Relaxed structures: MnCoB4

In MnCoB4, one Co atom in 4 was replaced by Al, Ga or Ru. All runs used one cell of 24 atoms, in which the atoms and the lattice relaxed.

Al substituting for Co in MnCoB4 (Pmm2), 1 in 4, relaxed in PBEsol (VASP):
{"group": "Fmm2", "cell": {"a": 8.826, "b": 11.148, "c": 7.59}, "sites": [["Al", "4a", 0, 0, 0.5685], ["B", "8d", 0.0985, 0, 0.8157], ["B", "8d", 0.1037, 0, 0.3044], ["B", "16e", 0.1014, 0.2497, 0.3007], ["B", "16e", 0.1468, 0.1263, 0.9457], ["B", "16e", 0.1567, 0.1255, 0.4385], ["Co", "4a", 0, 0, 0.0579], ["Co", "8c", 0, 0.244, 0.5489], ["Mn", "16e", 0.248, 0.1256, 0.699]]}

Ga substituting for Co in MnCoB4 (Pmm2), 1 in 4, relaxed in PBEsol (VASP):
{"group": "Fmm2", "cell": {"a": 8.856, "b": 11.198, "c": 7.582}, "sites": [["B", "8d", 0.1002, 0, 0.8162], ["B", "8d", 0.1038, 0, 0.3014], ["B", "16e", 0.1008, 0.25, 0.3008], ["B", "16e", 0.1472, 0.1265, 0.9453], ["B", "16e", 0.1568, 0.1273, 0.4388], ["Co", "4a", 0, 0, 0.056], ["Co", "8c", 0, 0.245, 0.5488], ["Ga", "4a", 0, 0, 0.5696], ["Mn", "16e", 0.2493, 0.126, 0.7005]]}

Ru substituting for Co in MnCoB4 (Pmm2), 1 in 4, relaxed in PBEsol (VASP):
{"group": "Fmm2", "cell": {"a": 8.786, "b": 11.191, "c": 7.582}, "sites": [["B", "8d", 0.1042, 0, 0.2997], ["B", "8d", 0.1054, 0, 0.8135], ["B", "16e", 0.1028, 0.25, 0.3022], ["B", "16e", 0.1479, 0.1266, 0.9458], ["B", "16e", 0.151, 0.1263, 0.4416], ["Co", "4a", 0, 0, 0.0533], ["Co", "8c", 0, 0.2496, 0.5514], ["Mn", "16e", 0.2496, 0.1254, 0.7], ["Ru", "4a", 0, 0, 0.5587]]}
